Relaxed structures: AuAg5In2

One point defect at a time was put into AuAg5In2: In-on-Ag antisite (site 2 of 3); In vacancy; Au vacancy. The perfect cell has 32 atoms. Its lattice was held, and the atoms relaxed.

AuAg5In2 (Pbam), relaxed in r2SCAN+D3(BJ)-ATM:
{"group": "Pbam", "cell": {"a": 5.955, "b": 11.865, "c": 4.1}, "sites": [["Ag", "2a", 0, 0, 0], ["Ag", "4g", 0.0141, 0.2504, 0], ["Ag", "4h", 0.2356, 0.8719, 0.5], ["Au", "2c", 0, 0.5, 0], ["In", "4h", 0.2386, 0.6221, 0.5]]}

A neutral In-on-Ag antisite (site 2 of 3) in AuAg5In2 (Pbam), 32-atom cell, relaxed in r2SCAN:
32
Lattice="-5.9818 0 -4.1171 5.9818 0 -4.1171 0 -11.9153 0" pbc="T T T"
Ag -1.386 -10.39 -6.16
In 1.412 -4.495 -6.18
Ag -1.592 -4.414 -6.167
In -1.548 -1.465 -6.162
Ag 1.416 -1.544 -6.172
In 1.625 -10.517 -6.107
Ag 1.564 -7.475 -6.145
In -1.491 -7.355 -6.088
Ag -2.926 -8.97 -4.117
In -5.905 -8.898 -4.117
Ag 0.085 -8.934 -4.117
Ag 3.08 -8.929 -4.117
Au 5.932 -5.956 -4.117
Ag -3.053 -5.909 -4.117
Au 0.012 -5.928 -4.117
Ag 2.993 -5.945 -4.117
Ag -3.08 -2.958 -4.117
Ag -0.077 -2.984 -4.117
Ag 2.911 -2.987 -4.117
Ag 5.893 -2.992 -4.117
Au 3.056 -0.063 -4.117
Ag -5.943 -0.024 -4.117
Au -2.986 -0.012 -4.117
Ag 0.006 -0.015 -4.117
In 1.625 -10.517 -2.127
Ag -1.386 -10.39 -2.074
Ag 1.564 -7.475 -2.089
In -1.491 -7.355 -2.146
In 1.412 -4.495 -2.054
Ag -1.592 -4.414 -2.068
In -1.548 -1.465 -2.073
Ag 1.416 -1.544 -2.062

A neutral In-on-Ag antisite (site 2 of 3) in AuAg5In2 (Pbam), 32-atom cell, relaxed in PBEsol:
32
Lattice="-5.9127 0 -4.0735 5.9127 0 -4.0735 0 -11.7922 0" pbc="T T T"
Ag -1.39 -10.295 -6.093
Ag 1.512 -7.388 -6.081
Ag -1.548 -4.381 -6.1
In 1.419 -4.434 -6.112
In -1.507 -1.465 -6.098
Ag 1.429 -1.515 -6.102
In 1.587 -10.396 -6.032
In -1.501 -7.291 -6.022
Ag -2.921 -8.88 -4.073
In -5.86 -8.819 -4.073
Ag 0.057 -8.841 -4.073
Ag 3.028 -8.826 -4.073
Ag -3.026 -5.851 -4.073
Au 0.006 -5.865 -4.073
Ag 2.957 -5.883 -4.073
Au 5.861 -5.893 -4.073
Ag -0.052 -2.951 -4.073
Ag 2.907 -2.957 -4.073
Ag 5.852 -2.957 -4.073
Ag -3.022 -2.93 -4.073
Au 3.032 -0.055 -4.073
Ag -5.868 -0.022 -4.073
Au -2.955 -0.013 -4.073
Ag 0.004 -0.019 -4.073
In 1.587 -10.396 -2.114
Ag -1.39 -10.295 -2.054
Ag 1.512 -7.388 -2.066
In -1.501 -7.291 -2.125
Ag -1.548 -4.381 -2.047
In 1.419 -4.434 -2.035
In -1.507 -1.465 -2.049
Ag 1.429 -1.515 -2.045

A neutral In-on-Ag antisite (site 2 of 3) in AuAg5In2 (Pbam), 32-atom cell, relaxed in r2SCAN+D3(BJ)-ATM:
32
Lattice="-5.9549 0 -4.1002 5.9549 0 -4.1002 0 -11.8653 0" pbc="T T T"
In 1.41 -4.474 -6.155
In 1.613 -10.468 -6.083
Ag -1.383 -10.348 -6.136
Ag 1.551 -7.443 -6.122
In -1.489 -7.328 -6.066
Ag -1.581 -4.398 -6.142
In -1.536 -1.462 -6.138
Ag 1.416 -1.535 -6.147
In -5.883 -8.865 -4.1
Ag -2.917 -8.931 -4.1
Ag 0.08 -8.897 -4.1
Ag 3.063 -8.89 -4.1
Ag -3.038 -5.886 -4.1
Au 0.008 -5.904 -4.1
Ag 2.977 -5.92 -4.1
Au 5.906 -5.932 -4.1
Ag -0.073 -2.97 -4.1
Ag 2.902 -2.975 -4.1
Ag 5.871 -2.978 -4.1
Ag -3.061 -2.948 -4.1
Au 3.041 -0.06 -4.1
Ag -5.916 -0.022 -4.1
Au -2.97 -0.012 -4.1
Ag 0.008 -0.015 -4.1
In 1.613 -10.468 -2.117
Ag -1.383 -10.348 -2.065
Ag 1.551 -7.443 -2.079
In -1.489 -7.328 -2.134
Ag -1.581 -4.398 -2.058
In -1.536 -1.462 -2.063
Ag 1.416 -1.535 -2.054
In 1.41 -4.474 -2.046

A neutral In vacancy in AuAg5In2 (Pbam), 32-atom cell, relaxed in r2SCAN:
31
Lattice="-5.9818 0 -4.1171 5.9818 0 -4.1171 0 -11.9153 0" pbc="T T T"
Ag -0.018 -3.049 -8.178
In 1.569 -10.453 -6.176
Ag -1.393 -10.394 -6.176
In -1.425 -7.377 -6.176
Ag 1.532 -7.385 -6.176
Ag -1.506 -4.462 -6.176
Ag 1.439 -1.558 -6.176
In -1.524 -1.507 -6.176
Ag 2.926 -5.9 -4.155
Ag -0.018 -3.049 -4.174
Ag -5.911 -8.915 -4.127
Ag -2.925 -8.918 -4.127
Ag 0.07 -8.915 -4.107
Ag 3.057 -8.918 -4.108
Ag -3.056 -5.9 -4.079
Au -0.005 -5.938 -4.119
Au 5.977 -5.938 -4.115
Ag -3.075 -3.005 -4.094
Ag 2.907 -3.005 -4.141
Au -2.976 -0.012 -4.133
Ag 0.009 -0.027 -4.102
Au 3.006 -0.012 -4.101
In 1.568 -10.459 -2.059
Ag -1.425 -10.387 -2.059
Ag 1.569 -7.464 -2.059
In -1.489 -7.374 -2.059
In 1.432 -4.492 -2.059
Ag -1.619 -4.422 -2.059
Ag 1.417 -1.553 -2.059
In -1.568 -1.507 -2.059
Ag 0.009 -0.027 -0.015

A neutral In vacancy in AuAg5In2 (Pbam), 32-atom cell, relaxed in PBEsol:
31
Lattice="-5.9127 0 -4.0735 5.9127 0 -4.0735 0 -11.7922 0" pbc="T T T"
Au -0.001 -5.872 -8.138
Ag 0.004 -3.011 -8.092
Ag -1.41 -10.297 -6.11
In 1.525 -10.332 -6.11
In -1.439 -7.314 -6.11
Ag 1.494 -7.306 -6.11
Ag -1.473 -4.421 -6.11
In -1.49 -1.5 -6.11
Ag 1.448 -1.533 -6.11
Ag -5.869 -8.825 -4.081
Ag -2.917 -8.824 -4.08
Ag 0.044 -8.825 -4.066
Ag 2.996 -8.824 -4.067
Au -0.001 -5.872 -4.083
Ag 2.9 -5.841 -4.115
Ag 0.004 -3.011 -4.128
Ag 2.901 -2.977 -4.102
Au -2.944 -0.012 -4.086
Ag 0.01 -0.025 -4.063
Au 2.968 -0.012 -4.061
Ag -3.013 -5.841 -4.032
Ag -3.012 -2.977 -4.045
Ag -1.432 -10.294 -2.037
In 1.525 -10.337 -2.037
Ag 1.523 -7.373 -2.037
In -1.482 -7.313 -2.037
Ag -1.562 -4.39 -2.037
In 1.441 -4.434 -2.037
In -1.519 -1.501 -2.037
Ag 1.431 -1.525 -2.037
Ag 0.01 -0.025 -0.011

A neutral In vacancy in AuAg5In2 (Pbam), 32-atom cell, relaxed in r2SCAN+D3(BJ)-ATM:
31
Lattice="-5.9549 0 -4.1002 5.9549 0 -4.1002 0 -11.8653 0" pbc="T T T"
Au -0.003 -5.911 -8.194
Ag -0.015 -3.034 -8.142
Ag -1.393 -10.351 -6.15
In 1.558 -10.406 -6.15
Ag 1.523 -7.354 -6.15
In -1.425 -7.35 -6.15
Ag -1.498 -4.443 -6.15
Ag 1.436 -1.552 -6.15
In -1.517 -1.502 -6.15
Ag -0.015 -3.034 -4.158
Ag -5.889 -8.879 -4.109
Ag -2.916 -8.88 -4.108
Ag 0.066 -8.879 -4.091
Ag 3.039 -8.88 -4.092
Ag -3.04 -5.875 -4.059
Au -0.003 -5.911 -4.106
Ag 2.915 -5.875 -4.141
Ag -3.059 -2.995 -4.073
Ag 2.896 -2.995 -4.127
Au -2.963 -0.012 -4.115
Ag 0.01 -0.026 -4.087
Au 2.992 -0.012 -4.085
In 1.557 -10.412 -2.05
Ag -1.421 -10.346 -2.05
Ag 1.558 -7.429 -2.05
In -1.482 -7.347 -2.05
In 1.43 -4.471 -2.05
Ag -1.606 -4.406 -2.05
In -1.554 -1.502 -2.05
Ag 1.416 -1.545 -2.05
Ag 0.01 -0.026 -0.013

A neutral Au vacancy in AuAg5In2 (Pbam), 32-atom cell, relaxed in r2SCAN:
{"group": "C2/m", "cell": {"a": 11.964, "b": 8.234, "c": 11.915, "beta": 90.0}, "sites": [["Ag", "2a", 0, 0, 0], ["Ag", "2b", 0, 0.5, 0], ["Ag", "4i", 0.0089, 0.5, 0.2518], ["Ag", "4i", 0.0113, 0, 0.2544], ["Ag", "4i", 0.2361, 0, 0.7493], ["Ag", "4i", 0.2403, 0.5, 0.7471], ["Ag", "4i", 0.2457, 0, 0.499], ["Ag", "8j", 0.115, 0.2515, 0.8712], ["Ag", "8j", 0.1348, 0.2515, 0.3726], ["Au", "2d", 0, 0.5, 0.5], ["Au", "4i", 0.2474, 0, 0.0003], ["In", "8j", 0.1132, 0.2433, 0.6173], ["In", "8j", 0.134, 0.2519, 0.1235]]}

A neutral Au vacancy in AuAg5In2 (Pbam), 32-atom cell, relaxed in PBEsol:
{"group": "C2/m", "cell": {"a": 11.825, "b": 8.147, "c": 11.792, "beta": 90.0}, "sites": [["Ag", "2a", 0, 0, 0], ["Ag", "2b", 0, 0.5, 0], ["Ag", "4i", 0.0066, 0.5, 0.2519], ["Ag", "4i", 0.0089, 0, 0.253], ["Ag", "4i", 0.2391, 0, 0.7494], ["Ag", "4i", 0.2424, 0.5, 0.7472], ["Ag", "4i", 0.2476, 0, 0.499], ["Ag", "8j", 0.1178, 0.2514, 0.8721], ["Ag", "8j", 0.1325, 0.2507, 0.3734], ["Au", "2d", 0, 0.5, 0.5], ["Au", "4i", 0.2479, 0, 0.0004], ["In", "8j", 0.1151, 0.2424, 0.6183], ["In", "8j", 0.1315, 0.2515, 0.1244]]}

A neutral Au vacancy in AuAg5In2 (Pbam), 32-atom cell, relaxed in r2SCAN+D3(BJ)-ATM:
{"group": "C2/m", "cell": {"a": 11.91, "b": 8.2, "c": 11.865, "beta": 90.0}, "sites": [["Ag", "2a", 0, 0, 0], ["Ag", "2b", 0, 0.5, 0], ["Ag", "4i", 0.0086, 0.5, 0.2518], ["Ag", "4i", 0.0111, 0, 0.2544], ["Ag", "4i", 0.2367, 0, 0.7493], ["Ag", "4i", 0.2403, 0.5, 0.7471], ["Ag", "4i", 0.2458, 0, 0.499], ["Ag", "8j", 0.1155, 0.2513, 0.8713], ["Ag", "8j", 0.1344, 0.2511, 0.3729], ["Au", "2d", 0, 0.5, 0.5], ["Au", "4i", 0.2477, 0, 0.0003], ["In", "8j", 0.1133, 0.2428, 0.6174], ["In", "8j", 0.1335, 0.2516, 0.1237]]}
